Relaxed structures: Sn

Films of Sn with (001) faces were cut to different thicknesses. Each has the bulk's composition, and bare surfaces. The in-plane lattice was held at the bulk's, and all atoms relaxed.

The (001) surface of Sn (I41/amd), 4.0 Å film, relaxed in PBE (Quantum ESPRESSO):
5
Lattice="5.9237 0 0 0 5.9237 0 0 0 16.2306" pbc="T T F"
Sn 2.962 0 6.604
Sn 0 0 8.117
Sn 0 2.962 8.115
Sn 2.962 2.962 8.114
Sn 2.962 0 9.627

The (001) surface of Sn (I41/amd), 6.5 Å film, relaxed in PBE (Quantum ESPRESSO):
8
Lattice="5.9237 0 0 0 5.9237 0 0 0 18.6535" pbc="T T F"
Sn 2.962 0 7.402
Sn 2.962 2.962 7.402
Sn 0 0 8.267
Sn 0 2.962 8.267
Sn 2.962 0 10.386
Sn 2.962 2.962 10.386
Sn 0 0 11.252
Sn 0 2.962 11.252

The (001) surface of Sn (I41/amd), 8.9 Å film, relaxed in PBE (Quantum ESPRESSO):
11
Lattice="5.9237 0 0 0 5.9237 0 0 0 21.0765" pbc="T T F"
Sn 2.962 2.962 7.38
Sn 2.962 0 7.475
Sn 0 2.962 7.477
Sn 0 0 8.894
Sn 2.962 0 10.538
Sn 0 2.962 10.539
Sn 2.962 2.962 10.538
Sn 0 0 12.183
Sn 2.962 0 13.6
Sn 0 2.962 13.601
Sn 2.962 2.962 13.696

The (001) surface of Sn (I41/amd), 11.3 Å film, relaxed in PBE (Quantum ESPRESSO):
14
Lattice="5.9237 0 0 0 5.9237 0 0 0 23.4994" pbc="T T F"
Sn 2.962 2.962 6.986
Sn 2.962 0 7.354
Sn 0 2.962 8.146
Sn 0 0 8.866
Sn 2.962 2.962 10.029
Sn 2.962 0 10.353
Sn 0 2.962 11.338
Sn 0 0 12.161
Sn 2.962 2.962 13.146
Sn 2.962 0 13.47
Sn 0 2.962 14.633
Sn 0 0 15.353
Sn 2.962 2.962 16.145
Sn 2.962 0 16.513
